Computed properties of MoGe3S4Se4 (P3m1)

MoGe3S4Se4 was built from MoSn3S4Se4 (P3m1; itself made from SnS2 by substitution) by replacing Sn by Ge.

How was it computed?
The geometry is from rev-vdW-DF2 (VASP, 500 eV cutoff) under symmetry constraints. Single-point runs followed with SCAN+rVV10 (VASP). Values from r2SCAN+rVV10 (VASP) follow a separate relaxation.

Computing times, on virtual CPUs of a shared Intel Xeon server
Method | k-points | One run
rev-vdW-DF2 (VASP) | 11×11×2 | not given
r2SCAN+rVV10 (VASP) | 11×11×2 | not given
SCAN+rVV10 (VASP) | 11×11×2 | not given
HSE06 (VASP) | 6×6×1 | not given
PBEsol+DMFT (w2dynamics) | 12×12×2 | 13 min on 8 CPUs
One run is the wall time to compute the 12-atom cell from scratch, at fixed geometry with those k-points, plus any analysis of its bands, orbitals and charges, which differs between methods. DMFT's k-points and times are for primitive cells, which can have fewer atoms, and one run covers its bands and all the iterations of its loop.

A machine-learned potential finds that this structure, once disturbed, distorts and gains at least 34 meV per atom. The formation energy's elemental references include the S8 molecule. SCAN+rVV10 is the meta-GGA SCAN with nonlocal correlation for dispersion forces. The density of states is a broadened average over interpolated bands, and can be 20% or more from the value at the Fermi level itself.

What does the calculation predict?
Property | Method and value
Formation energy (eV/atom) | rev-vdW-DF2 gives −0.284, r2SCAN+rVV10 gives −0.317
Volume per atom (Å³) | rev-vdW-DF2 gives 20.85, r2SCAN+rVV10 gives 20.90
Density of states within 0.4 eV of E_F (states/eV per atom) | rev-vdW-DF2 gives 0.38, r2SCAN+rVV10 gives 0.27, SCAN+rVV10 gives 0.31

It has no band gap in rev-vdW-DF2, and the states at the Fermi level are mainly Mo d and Se p. Dynamical mean-field theory (PBEsol+DMFT in w2dynamics; U = 3.2 eV and J = 0.53 eV on Mo d; a static U of 3 eV on S p and 3 eV on Se p) describes the paramagnet at 600 K. Such results depend on U and J, and some true Mott insulators stay metals. The paramagnet is a Fermi liquid. It has a mass enhancement of 1.1 and no large unscreened d moment.

Where are the atoms?
The crystal is trigonal (P3m1). Its primitive cell in extended XYZ format, in Å:
12
Lattice="3.4817 0 0 -1.7409 3.0153 0 0 0 23.8352" pbc="T T T"
S 0 2.01 6.115
S 1.741 1.005 14.912
S 0 2.01 12.042
S 0 2.01 17.724
Se 0 0 9.06
Se 1.741 1.005 3.065
Se 0 2.01 23.768
Se 0 0 20.666
Mo 0 0 13.481
Ge 1.741 1.005 7.515
Ge 0 0 1.505
Ge 1.741 1.005 19.117